Relaxed structures: AlFe19Si12

A second Al atom was put on Fe sites at different distances from the first, in Al-doped Fe5Si3. All runs used one cell of 32 atoms, in which the atoms and the lattice relaxed.

AlFe19Si12 (Amm2), spin-polarized, relaxed in r2SCAN:
{"group": "Amm2", "cell": {"a": 9.301, "b": 11.715, "c": 6.681}, "sites": [["Al", "2b", 0.5, 0, 0.2075], ["Fe", "2a", 0, 0, 0.2377], ["Fe", "4c", 0.2488, 0, 0.7637], ["Fe", "4d", 0, 0.1187, 0.8821], ["Fe", "4e", 0.5, 0.1224, 0.8875], ["Fe", "8f", 0.1248, 0.1674, 0.5017], ["Fe", "8f", 0.2541, 0.1203, 0.1197], ["Fe", "8f", 0.3751, 0.1621, 0.4956], ["Si", "2a", 0, 0, 0.604], ["Si", "2b", 0.5, 0, 0.6148], ["Si", "4c", 0.2401, 0, 0.3986], ["Si", "4d", 0, 0.1978, 0.199], ["Si", "4e", 0.5, 0.2093, 0.1993], ["Si", "8f", 0.2497, 0.1982, 0.8019]]}

AlFe19Si12 (Amm2), spin-polarized, relaxed in PBEsol:
{"group": "Amm2", "cell": {"a": 9.237, "b": 11.599, "c": 6.577}, "sites": [["Al", "2b", 0.5, 0, 0.1817], ["Fe", "2a", 0, 0, 0.2382], ["Fe", "4c", 0.2518, 0, 0.7657], ["Fe", "4d", 0, 0.1198, 0.883], ["Fe", "4e", 0.5, 0.1245, 0.8803], ["Fe", "8f", 0.1246, 0.1667, 0.5027], ["Fe", "8f", 0.2511, 0.1214, 0.1246], ["Fe", "8f", 0.3749, 0.1627, 0.4959], ["Si", "2a", 0, 0, 0.6082], ["Si", "2b", 0.5, 0, 0.6103], ["Si", "4c", 0.2419, 0, 0.3985], ["Si", "4d", 0, 0.1977, 0.1999], ["Si", "4e", 0.5, 0.2074, 0.1975], ["Si", "8f", 0.2503, 0.1972, 0.8048]]}

AlFe9Si6 (Amm2), close pair, spin-polarized, relaxed in r2SCAN:
{"group": "Amm2", "cell": {"a": 9.303, "b": 11.68, "c": 6.771}, "sites": [["Al", "4e", 0.5, 0.1118, 0.1123], ["Fe", "2a", 0, 0, 0.7675], ["Fe", "2b", 0.5, 0, 0.7638], ["Fe", "4c", 0.2585, 0, 0.2413], ["Fe", "4d", 0, 0.1199, 0.1197], ["Fe", "8f", 0.1241, 0.1653, 0.5022], ["Fe", "8f", 0.2548, 0.1199, 0.8827], ["Fe", "8f", 0.375, 0.1698, 0.493], ["Si", "2a", 0, 0, 0.3957], ["Si", "2b", 0.5, 0, 0.4223], ["Si", "4c", 0.2498, 0, 0.6047], ["Si", "4d", 0, 0.198, 0.804], ["Si", "4e", 0.5, 0.198, 0.788], ["Si", "8f", 0.2393, 0.1998, 0.1999]]}

AlFe9Si6 (Amm2), close pair, spin-polarized, relaxed in PBEsol:
{"group": "Amm2", "cell": {"a": 9.243, "b": 11.479, "c": 6.703}, "sites": [["Al", "4d", 0, 0.1093, 0.1073], ["Fe", "2a", 0, 0, 0.7627], ["Fe", "2b", 0.5, 0, 0.7604], ["Fe", "4c", 0.2349, 0, 0.2492], ["Fe", "4e", 0.5, 0.1179, 0.1206], ["Fe", "8f", 0.1246, 0.1717, 0.4952], ["Fe", "8f", 0.2476, 0.1205, 0.8807], ["Fe", "8f", 0.3755, 0.1659, 0.5013], ["Si", "2a", 0, 0, 0.4235], ["Si", "2b", 0.5, 0, 0.3962], ["Si", "4c", 0.2496, 0, 0.6066], ["Si", "4d", 0, 0.1981, 0.7881], ["Si", "4e", 0.5, 0.1971, 0.8044], ["Si", "8f", 0.2616, 0.1979, 0.199]]}

AlFe9Si6 (P1), middle pair, spin-polarized, relaxed in r2SCAN:
32
Lattice="6.6956 -0.0069 0.0058 -3.3539 5.8958 0.0031 0.0082 0.0096 9.3184" pbc="T T T"
Fe 3.285 1.873 0.01
Fe -0.772 1.515 1.133
Fe 2.511 4.413 1.125
Si 4.606 3.427 1.226
Al -2.09 5.865 1.182
Si 4.131 0.053 1.29
Si 1.357 2.386 1.304
Fe -0.036 3.983 2.279
Fe 3.333 1.931 2.366
Fe 5.133 0.015 3.541
Fe 0.842 1.428 3.518
Si -1.289 2.348 3.474
Si 2.03 3.583 3.479
Fe -2.523 4.475 3.487
Si -0.661 5.889 3.559
Fe 3.382 1.983 4.669
Fe 0.024 3.933 4.665
Fe 1.596 0.02 5.771
Fe -0.783 1.417 5.805
Si 1.336 2.354 5.818
Si -1.991 3.581 5.845
Fe 2.579 4.498 5.788
Si 0.71 5.892 5.837
Fe 3.363 1.97 6.967
Fe 0.025 3.93 7.02
Si 2.618 0.057 7.972
Si 5.337 2.277 8.088
Si 2.109 3.564 8.052
Fe 0.78 1.461 8.203
Fe -2.459 4.42 8.234
Fe 1.729 5.862 8.208
Al -0.005 3.987 9.308

AlFe9Si6 (P1), middle pair, spin-polarized, relaxed in PBEsol:
32
Lattice="6.5967 -0.0006 0.006 -3.2989 5.8354 -0.0007 0.0084 0.0037 9.2553" pbc="T T T"
Fe 3.261 1.866 0.019
Fe -0.779 1.507 1.15
Fe 2.455 4.352 1.13
Al -2.168 5.809 1.102
Si 4.539 3.413 1.227
Si 4.067 0.064 1.271
Si 1.352 2.348 1.278
Fe -0.021 3.951 2.231
Fe 3.302 1.919 2.364
Fe 5.063 0.006 3.477
Fe 0.842 1.427 3.47
Si -1.256 2.32 3.48
Si 2.005 3.552 3.479
Fe -2.457 4.412 3.46
Si -0.66 5.826 3.537
Fe 3.324 1.949 4.639
Fe 0.024 3.898 4.624
Fe 1.574 0.008 5.753
Fe -0.779 1.415 5.763
Si 1.306 2.323 5.78
Si -1.96 3.544 5.787
Fe 2.522 4.425 5.767
Si 0.721 5.824 5.779
Fe 3.318 1.951 6.917
Fe 0.023 3.907 6.986
Si 2.574 0.068 7.914
Si 5.278 2.225 8.025
Si 2.103 3.534 8.014
Fe 0.818 1.494 8.134
Fe -2.385 4.355 8.192
Fe 1.699 5.796 8.173
Al 0.002 3.931 9.234

AlFe9Si6 (C2/m), far pair, spin-polarized, relaxed in r2SCAN:
{"group": "C2/m", "cell": {"a": 6.669, "b": 11.823, "c": 9.302, "beta": 90.39}, "sites": [["Al", "4i", 0.1986, 0, 0.8721], ["Fe", "4g", 0, 0.3424, 0], ["Fe", "4h", 0, 0.3317, 0.5], ["Fe", "4i", 0.2375, 0, 0.3752], ["Fe", "8j", 0.0062, 0.3362, 0.2503], ["Fe", "8j", 0.1149, 0.1233, 0.1177], ["Fe", "8j", 0.1199, 0.1194, 0.6257], ["Si", "4i", 0.1014, 0.5, 0.3834], ["Si", "4i", 0.1104, 0.5, 0.8645], ["Si", "8j", 0.1982, 0.1973, 0.3746], ["Si", "8j", 0.1988, 0.2088, 0.874]]}

AlFe9Si6 (C2/m), far pair, spin-polarized, relaxed in PBEsol:
{"group": "C2/m", "cell": {"a": 6.535, "b": 11.771, "c": 9.216, "beta": 90.31}, "sites": [["Al", "4i", 0.164, 0, 0.8711], ["Fe", "4g", 0, 0.3406, 0], ["Fe", "4h", 0, 0.3343, 0.5], ["Fe", "4i", 0.2315, 0, 0.3725], ["Fe", "8j", 0.0058, 0.3375, 0.2496], ["Fe", "8j", 0.1243, 0.123, 0.6257], ["Fe", "8j", 0.1283, 0.1275, 0.1235], ["Si", "4i", 0.1046, 0.5, 0.3817], ["Si", "4i", 0.1048, 0.5, 0.8709], ["Si", "8j", 0.1941, 0.2055, 0.8755], ["Si", "8j", 0.1966, 0.1974, 0.3743]]}
